Relaxed structures: C7H8Se

Hydrostatic pressure was applied to C7H8Se. The atoms and the lattice relaxed at each pressure.

C7H8Se (P21), relaxed in r2SCAN+D3(BJ) (our DFT code):
{"group": "P2_1", "cell": {"a": 5.521, "b": 4.814, "c": 12.869, "beta": 97.82}, "sites": [["C", "2a", 0.0187, 0.8488, 0.7909], ["C", "2a", 0.1012, 0.5532, 0.6489], ["C", "2a", 0.1082, 0.1537, 0.4118], ["C", "2a", 0.1631, 0.65, 0.7506], ["C", "2a", 0.1896, 0.4536, 0.2693], ["C", "2a", 0.2523, 0.3522, 0.3713], ["C", "2a", 0.3489, 0.674, 0.2309], ["H", "2a", 0.0676, 0.9251, 0.8701], ["H", "2a", 0.1579, 0.0748, 0.4907], ["H", "2a", 0.2131, 0.3984, 0.6173], ["H", "2a", 0.323, 0.5711, 0.7999], ["H", "2a", 0.3366, 0.865, 0.2757], ["H", "2a", 0.3646, 0.5475, 0.0382], ["H", "2a", 0.4153, 0.43, 0.4192], ["H", "2a", 0.4602, 0.1091, 0.7581], ["Se", "2a", 0.2681, 0.7964, 0.085]]}

C7H8Se (P21), relaxed in SCAN+rVV10 (VASP):
{"group": "P2_1", "cell": {"a": 5.514, "b": 4.796, "c": 12.634, "beta": 98.19}, "sites": [["C", "2a", 0.0203, 0.8522, 0.79], ["C", "2a", 0.1008, 0.551, 0.6467], ["C", "2a", 0.1112, 0.1477, 0.4153], ["C", "2a", 0.1651, 0.6524, 0.7496], ["C", "2a", 0.1906, 0.4534, 0.2713], ["C", "2a", 0.2556, 0.3474, 0.3747], ["C", "2a", 0.3494, 0.675, 0.233], ["H", "2a", 0.0715, 0.9326, 0.8703], ["H", "2a", 0.1624, 0.0647, 0.4952], ["H", "2a", 0.2136, 0.3957, 0.615], ["H", "2a", 0.3274, 0.5764, 0.8], ["H", "2a", 0.3384, 0.8662, 0.2792], ["H", "2a", 0.3602, 0.5533, 0.0357], ["H", "2a", 0.4206, 0.4232, 0.4237], ["H", "2a", 0.459, 0.1097, 0.7563], ["Se", "2a", 0.2646, 0.802, 0.0848]]}

C7H8Se (P21), relaxed in r2SCAN+D3(BJ)+SOC (our DFT code):
{"group": "P2_1", "cell": {"a": 5.521, "b": 4.815, "c": 12.863, "beta": 97.8}, "sites": [["C", "2a", 0.019, 0.849, 0.7908], ["C", "2a", 0.1015, 0.5532, 0.6488], ["C", "2a", 0.108, 0.1534, 0.4119], ["C", "2a", 0.1635, 0.6503, 0.7505], ["C", "2a", 0.1893, 0.4536, 0.2693], ["C", "2a", 0.2521, 0.3519, 0.3714], ["C", "2a", 0.3487, 0.674, 0.231], ["H", "2a", 0.068, 0.9255, 0.8701], ["H", "2a", 0.1578, 0.0744, 0.4907], ["H", "2a", 0.2134, 0.3984, 0.6173], ["H", "2a", 0.3235, 0.5717, 0.7998], ["H", "2a", 0.3362, 0.865, 0.2757], ["H", "2a", 0.3647, 0.5474, 0.0382], ["H", "2a", 0.4152, 0.4295, 0.4192], ["H", "2a", 0.4604, 0.1093, 0.7579], ["Se", "2a", 0.2681, 0.7963, 0.085]]}

C7H8Se (P21), relaxed in HSE06+D3(BJ) (our DFT code):
{"group": "P2_1", "cell": {"a": 5.54, "b": 4.847, "c": 12.766, "beta": 97.78}, "sites": [["C", "2a", 0.0188, 0.8525, 0.7914], ["C", "2a", 0.1003, 0.556, 0.6497], ["C", "2a", 0.1093, 0.1522, 0.4112], ["C", "2a", 0.1629, 0.6554, 0.7513], ["C", "2a", 0.19, 0.4527, 0.2688], ["C", "2a", 0.2532, 0.3485, 0.3707], ["C", "2a", 0.3487, 0.6715, 0.2306], ["H", "2a", 0.0679, 0.9312, 0.8708], ["H", "2a", 0.1596, 0.0714, 0.4902], ["H", "2a", 0.2122, 0.4023, 0.6182], ["H", "2a", 0.3234, 0.5792, 0.8007], ["H", "2a", 0.3342, 0.8611, 0.2755], ["H", "2a", 0.3709, 0.5467, 0.037], ["H", "2a", 0.4169, 0.4224, 0.4186], ["H", "2a", 0.461, 0.108, 0.7571], ["Se", "2a", 0.2719, 0.7918, 0.0842]]}

C7H8Se (P21), at 0.5 GPa, relaxed in r2SCAN+D3(BJ) (our DFT code):
{"group": "P2_1", "cell": {"a": 5.461, "b": 4.764, "c": 12.538, "beta": 97.93}, "sites": [["C", "2a", 0.0191, 0.8541, 0.7906], ["C", "2a", 0.1001, 0.5479, 0.647], ["C", "2a", 0.1142, 0.1437, 0.4151], ["C", "2a", 0.1653, 0.6524, 0.7502], ["C", "2a", 0.1942, 0.4543, 0.2709], ["C", "2a", 0.2601, 0.3455, 0.3745], ["C", "2a", 0.3549, 0.6772, 0.2319], ["H", "2a", 0.0704, 0.937, 0.8709], ["H", "2a", 0.1661, 0.0581, 0.495], ["H", "2a", 0.2134, 0.3908, 0.6153], ["H", "2a", 0.3292, 0.5776, 0.8007], ["H", "2a", 0.3461, 0.8682, 0.2792], ["H", "2a", 0.3657, 0.5596, 0.0328], ["H", "2a", 0.427, 0.4197, 0.4235], ["H", "2a", 0.4526, 0.1099, 0.7588], ["Se", "2a", 0.2667, 0.8068, 0.0832]]}

C7H8Se (P21), at 0.5 GPa, relaxed in rVV10 (our DFT code):
{"group": "P2_1", "cell": {"a": 5.419, "b": 4.887, "c": 12.279, "beta": 96.94}, "sites": [["C", "2a", 0.0061, 0.8545, 0.7915], ["C", "2a", 0.088, 0.545, 0.6463], ["C", "2a", 0.1273, 0.1384, 0.4172], ["C", "2a", 0.1534, 0.6524, 0.7511], ["C", "2a", 0.2084, 0.4524, 0.2712], ["C", "2a", 0.2742, 0.3405, 0.3765], ["C", "2a", 0.3703, 0.6741, 0.2317], ["H", "2a", 0.0571, 0.9391, 0.8732], ["H", "2a", 0.1792, 0.0511, 0.4985], ["H", "2a", 0.2018, 0.3877, 0.6144], ["H", "2a", 0.3181, 0.5798, 0.8027], ["H", "2a", 0.3686, 0.8557, 0.2842], ["H", "2a", 0.3831, 0.5928, 0.0227], ["H", "2a", 0.4364, 0.1054, 0.7654], ["H", "2a", 0.4417, 0.4125, 0.4267], ["Se", "2a", 0.2697, 0.8216, 0.0814]]}

C7H8Se (P21), at 0.5 GPa, relaxed in r2SCAN+D3(BJ)+SOC (our DFT code):
{"group": "P2_1", "cell": {"a": 5.459, "b": 4.766, "c": 12.535, "beta": 97.92}, "sites": [["C", "2a", 0.0195, 0.8543, 0.7905], ["C", "2a", 0.1004, 0.5479, 0.6469], ["C", "2a", 0.1141, 0.1435, 0.4151], ["C", "2a", 0.1658, 0.6526, 0.7501], ["C", "2a", 0.194, 0.4543, 0.2709], ["C", "2a", 0.2601, 0.3453, 0.3746], ["C", "2a", 0.3548, 0.6771, 0.2319], ["H", "2a", 0.0709, 0.9373, 0.8709], ["H", "2a", 0.1661, 0.0578, 0.4951], ["H", "2a", 0.2137, 0.3909, 0.6152], ["H", "2a", 0.3298, 0.5779, 0.8006], ["H", "2a", 0.3461, 0.8679, 0.2793], ["H", "2a", 0.3656, 0.56, 0.0327], ["H", "2a", 0.4271, 0.4193, 0.4235], ["H", "2a", 0.4528, 0.1098, 0.7589], ["Se", "2a", 0.2664, 0.8069, 0.0832]]}

C7H8Se (P21), at 0.5 GPa, relaxed in HSE06+D3(BJ) (our DFT code):
{"group": "P2_1", "cell": {"a": 5.467, "b": 4.785, "c": 12.465, "beta": 97.94}, "sites": [["C", "2a", 0.0197, 0.8572, 0.7911], ["C", "2a", 0.0993, 0.5498, 0.6478], ["C", "2a", 0.1155, 0.1425, 0.4142], ["C", "2a", 0.1655, 0.6564, 0.7509], ["C", "2a", 0.1944, 0.4539, 0.2703], ["C", "2a", 0.2612, 0.3428, 0.3737], ["C", "2a", 0.3547, 0.6753, 0.2312], ["H", "2a", 0.0716, 0.9422, 0.8714], ["H", "2a", 0.1681, 0.0553, 0.4942], ["H", "2a", 0.2124, 0.3932, 0.6162], ["H", "2a", 0.3301, 0.5834, 0.8014], ["H", "2a", 0.3456, 0.8649, 0.279], ["H", "2a", 0.3702, 0.5603, 0.0316], ["H", "2a", 0.429, 0.4139, 0.4226], ["H", "2a", 0.4533, 0.108, 0.7591], ["Se", "2a", 0.2686, 0.8039, 0.0825]]}

C7H8Se (P21), at 1 GPa, relaxed in r2SCAN+D3(BJ) (our DFT code) (doubtful: two programs disagree under rVV10):
{"group": "P2_1", "cell": {"a": 5.403, "b": 4.734, "c": 12.304, "beta": 97.58}, "sites": [["C", "2a", 0.0206, 0.8577, 0.7904], ["C", "2a", 0.1011, 0.5431, 0.6459], ["C", "2a", 0.1165, 0.136, 0.4168], ["C", "2a", 0.1683, 0.6534, 0.7499], ["C", "2a", 0.1962, 0.4548, 0.2715], ["C", "2a", 0.2639, 0.3407, 0.3761], ["C", "2a", 0.3583, 0.6794, 0.2317], ["H", "2a", 0.0733, 0.9455, 0.8714], ["H", "2a", 0.1694, 0.0459, 0.4974], ["H", "2a", 0.2155, 0.384, 0.6141], ["H", "2a", 0.3348, 0.5816, 0.801], ["H", "2a", 0.3527, 0.8694, 0.2814], ["H", "2a", 0.3663, 0.5723, 0.0279], ["H", "2a", 0.4334, 0.4126, 0.4255], ["H", "2a", 0.4481, 0.1103, 0.7613], ["Se", "2a", 0.2639, 0.8162, 0.0817]]}

C7H8Se (P21), at 1 GPa, relaxed in rVV10 (our DFT code) (doubtful: two programs disagree under rVV10):
{"group": "P2_1", "cell": {"a": 5.408, "b": 4.818, "c": 12.097, "beta": 97.0}, "sites": [["C", "2a", 0.0104, 0.8602, 0.7907], ["C", "2a", 0.0909, 0.5404, 0.6453], ["C", "2a", 0.1276, 0.1296, 0.4186], ["C", "2a", 0.1586, 0.6553, 0.7504], ["C", "2a", 0.2078, 0.4533, 0.2722], ["C", "2a", 0.2758, 0.3344, 0.3779], ["C", "2a", 0.3709, 0.6768, 0.2321], ["H", "2a", 0.0633, 0.9514, 0.8726], ["H", "2a", 0.1809, 0.0363, 0.5002], ["H", "2a", 0.2054, 0.3808, 0.6136], ["H", "2a", 0.3261, 0.5865, 0.8025], ["H", "2a", 0.3723, 0.8599, 0.286], ["H", "2a", 0.3839, 0.6009, 0.0199], ["H", "2a", 0.4363, 0.1052, 0.7662], ["H", "2a", 0.446, 0.4028, 0.4285], ["Se", "2a", 0.2671, 0.8291, 0.0803]]}

C7H8Se (P21), at 1 GPa, relaxed in r2SCAN+D3(BJ)+SOC (our DFT code):
{"group": "P2_1", "cell": {"a": 5.402, "b": 4.736, "c": 12.3, "beta": 97.59}, "sites": [["C", "2a", 0.0209, 0.858, 0.7903], ["C", "2a", 0.1012, 0.5432, 0.6458], ["C", "2a", 0.1165, 0.1358, 0.4169], ["C", "2a", 0.1686, 0.6537, 0.7498], ["C", "2a", 0.1961, 0.4548, 0.2716], ["C", "2a", 0.264, 0.3404, 0.3761], ["C", "2a", 0.3581, 0.6794, 0.2318], ["H", "2a", 0.0738, 0.946, 0.8713], ["H", "2a", 0.1696, 0.0455, 0.4974], ["H", "2a", 0.2156, 0.3841, 0.614], ["H", "2a", 0.3352, 0.582, 0.8009], ["H", "2a", 0.3525, 0.8692, 0.2815], ["H", "2a", 0.3662, 0.5723, 0.0279], ["H", "2a", 0.4336, 0.4121, 0.4256], ["H", "2a", 0.4482, 0.1103, 0.7612], ["Se", "2a", 0.2637, 0.8161, 0.0817]]}

C7H8Se (P21), at 1 GPa, relaxed in HSE06+D3(BJ) (our DFT code):
{"group": "P2_1", "cell": {"a": 5.407, "b": 4.753, "c": 12.239, "beta": 97.85}, "sites": [["C", "2a", 0.0201, 0.8602, 0.7909], ["C", "2a", 0.099, 0.5455, 0.6466], ["C", "2a", 0.1192, 0.1358, 0.4163], ["C", "2a", 0.1674, 0.6571, 0.7506], ["C", "2a", 0.1976, 0.4543, 0.2712], ["C", "2a", 0.2664, 0.3386, 0.3756], ["C", "2a", 0.359, 0.6776, 0.2314], ["H", "2a", 0.0735, 0.9495, 0.872], ["H", "2a", 0.1731, 0.0445, 0.497], ["H", "2a", 0.2131, 0.3871, 0.6147], ["H", "2a", 0.3348, 0.5865, 0.8018], ["H", "2a", 0.3525, 0.8667, 0.2814], ["H", "2a", 0.3707, 0.5708, 0.0273], ["H", "2a", 0.4369, 0.4078, 0.4253], ["H", "2a", 0.4474, 0.1089, 0.7605], ["Se", "2a", 0.2665, 0.812, 0.0813]]}

C7H8Se (P21), at 2 GPa, relaxed in r2SCAN+D3(BJ) (our DFT code) (doubtful: two programs disagree under rVV10):
{"group": "P2_1", "cell": {"a": 5.342, "b": 4.673, "c": 11.949, "beta": 97.25}, "sites": [["C", "2a", 0.0221, 0.8651, 0.7899], ["C", "2a", 0.1014, 0.5356, 0.6445], ["C", "2a", 0.1206, 0.1232, 0.4194], ["C", "2a", 0.1717, 0.6564, 0.7495], ["C", "2a", 0.2, 0.4558, 0.2728], ["C", "2a", 0.2702, 0.3324, 0.3787], ["C", "2a", 0.3639, 0.6829, 0.2317], ["H", "2a", 0.0771, 0.9621, 0.8715], ["H", "2a", 0.175, 0.0249, 0.5008], ["H", "2a", 0.2169, 0.3727, 0.6128], ["H", "2a", 0.3421, 0.5899, 0.8016], ["H", "2a", 0.3642, 0.8719, 0.285], ["H", "2a", 0.3685, 0.5904, 0.0209], ["H", "2a", 0.4419, 0.1098, 0.7646], ["H", "2a", 0.4432, 0.3998, 0.4291], ["Se", "2a", 0.2609, 0.8301, 0.0797]]}

C7H8Se (P21), at 2 GPa, relaxed in rVV10 (our DFT code) (doubtful: two programs disagree under rVV10):
{"group": "P2_1", "cell": {"a": 5.394, "b": 4.711, "c": 11.837, "beta": 97.16}, "sites": [["C", "2a", 0.0114, 0.8672, 0.7902], ["C", "2a", 0.0912, 0.5335, 0.6443], ["C", "2a", 0.1304, 0.1182, 0.4207], ["C", "2a", 0.1612, 0.658, 0.7502], ["C", "2a", 0.2108, 0.4548, 0.2734], ["C", "2a", 0.2805, 0.3275, 0.3802], ["C", "2a", 0.3757, 0.6806, 0.2322], ["H", "2a", 0.0659, 0.9666, 0.8726], ["H", "2a", 0.1847, 0.0172, 0.5029], ["H", "2a", 0.2066, 0.3699, 0.6128], ["H", "2a", 0.3315, 0.5934, 0.8032], ["H", "2a", 0.3829, 0.613, 0.0152], ["H", "2a", 0.3842, 0.8655, 0.2887], ["H", "2a", 0.4332, 0.1032, 0.7688], ["H", "2a", 0.4534, 0.3921, 0.4317], ["Se", "2a", 0.2648, 0.8423, 0.0788]]}

C7H8Se (P21), at 2 GPa, relaxed in LDA (GPAW) (doubtful: it relaxed to a cell whose proportions differ from the given one's by over 8%):
{"group": "P2_1", "cell": {"a": 5.044, "b": 4.796, "c": 11.336, "beta": 92.89}, "sites": [["C", "2a", 0.0087, 0.8623, 0.7939], ["C", "2a", 0.0987, 0.5282, 0.6448], ["C", "2a", 0.125, 0.1178, 0.4203], ["C", "2a", 0.1646, 0.6503, 0.7526], ["C", "2a", 0.2148, 0.4561, 0.27], ["C", "2a", 0.2809, 0.3301, 0.3783], ["C", "2a", 0.3815, 0.6852, 0.2262], ["H", "2a", 0.0565, 0.9609, 0.8798], ["H", "2a", 0.175, 0.0169, 0.5054], ["H", "2a", 0.2205, 0.3603, 0.6113], ["H", "2a", 0.339, 0.582, 0.8067], ["H", "2a", 0.3804, 0.8642, 0.2874], ["H", "2a", 0.4094, 0.6271, 0.0024], ["H", "2a", 0.4099, 0.1188, 0.7795], ["H", "2a", 0.4576, 0.4003, 0.4306], ["Se", "2a", 0.2645, 0.8423, 0.0739]]}

C7H8Se (P21), at 2 GPa, relaxed in SCAN+rVV10 (VASP):
{"group": "P2_1", "cell": {"a": 5.323, "b": 4.659, "c": 11.893, "beta": 97.34}, "sites": [["C", "2a", 0.0202, 0.8646, 0.7903], ["C", "2a", 0.1006, 0.5343, 0.6445], ["C", "2a", 0.1216, 0.1227, 0.4201], ["C", "2a", 0.1705, 0.6552, 0.7501], ["C", "2a", 0.2021, 0.456, 0.273], ["C", "2a", 0.272, 0.3325, 0.3796], ["C", "2a", 0.3663, 0.6835, 0.232], ["H", "2a", 0.0755, 0.9618, 0.8725], ["H", "2a", 0.1756, 0.0239, 0.5021], ["H", "2a", 0.2168, 0.3707, 0.6128], ["H", "2a", 0.3413, 0.5882, 0.8029], ["H", "2a", 0.3664, 0.5927, 0.0198], ["H", "2a", 0.368, 0.8729, 0.286], ["H", "2a", 0.4388, 0.1098, 0.7653], ["H", "2a", 0.4455, 0.4007, 0.4307], ["Se", "2a", 0.2599, 0.8334, 0.0797]]}

C7H8Se (P21), at 2 GPa, relaxed in r2SCAN+D3(BJ)+SOC (our DFT code):
{"group": "P2_1", "cell": {"a": 5.342, "b": 4.675, "c": 11.946, "beta": 97.26}, "sites": [["C", "2a", 0.0222, 0.8652, 0.7899], ["C", "2a", 0.1014, 0.5356, 0.6445], ["C", "2a", 0.1206, 0.123, 0.4194], ["C", "2a", 0.1718, 0.6566, 0.7495], ["C", "2a", 0.2, 0.4558, 0.2728], ["C", "2a", 0.2703, 0.3322, 0.3787], ["C", "2a", 0.3639, 0.6828, 0.2318], ["H", "2a", 0.0773, 0.9624, 0.8714], ["H", "2a", 0.1751, 0.0247, 0.5008], ["H", "2a", 0.217, 0.3728, 0.6127], ["H", "2a", 0.3423, 0.5901, 0.8016], ["H", "2a", 0.364, 0.8718, 0.2851], ["H", "2a", 0.3686, 0.5904, 0.0209], ["H", "2a", 0.4419, 0.1099, 0.7645], ["H", "2a", 0.4434, 0.3995, 0.4291], ["Se", "2a", 0.2609, 0.83, 0.0797]]}

C7H8Se (P21), at 2 GPa, relaxed in HSE06+D3(BJ) (our DFT code):
{"group": "P2_1", "cell": {"a": 5.34, "b": 4.682, "c": 11.904, "beta": 97.53}, "sites": [["C", "2a", 0.0209, 0.8663, 0.7904], ["C", "2a", 0.0994, 0.5379, 0.645], ["C", "2a", 0.123, 0.1239, 0.419], ["C", "2a", 0.1703, 0.6588, 0.7502], ["C", "2a", 0.2017, 0.4554, 0.2725], ["C", "2a", 0.2726, 0.3313, 0.3783], ["C", "2a", 0.3651, 0.6817, 0.2316], ["H", "2a", 0.0761, 0.9641, 0.8722], ["H", "2a", 0.1779, 0.0251, 0.5006], ["H", "2a", 0.215, 0.3758, 0.6132], ["H", "2a", 0.3414, 0.5925, 0.8024], ["H", "2a", 0.3636, 0.8707, 0.2848], ["H", "2a", 0.3734, 0.5876, 0.0208], ["H", "2a", 0.4403, 0.1094, 0.7634], ["H", "2a", 0.4465, 0.3969, 0.4289], ["Se", "2a", 0.264, 0.8256, 0.0793]]}
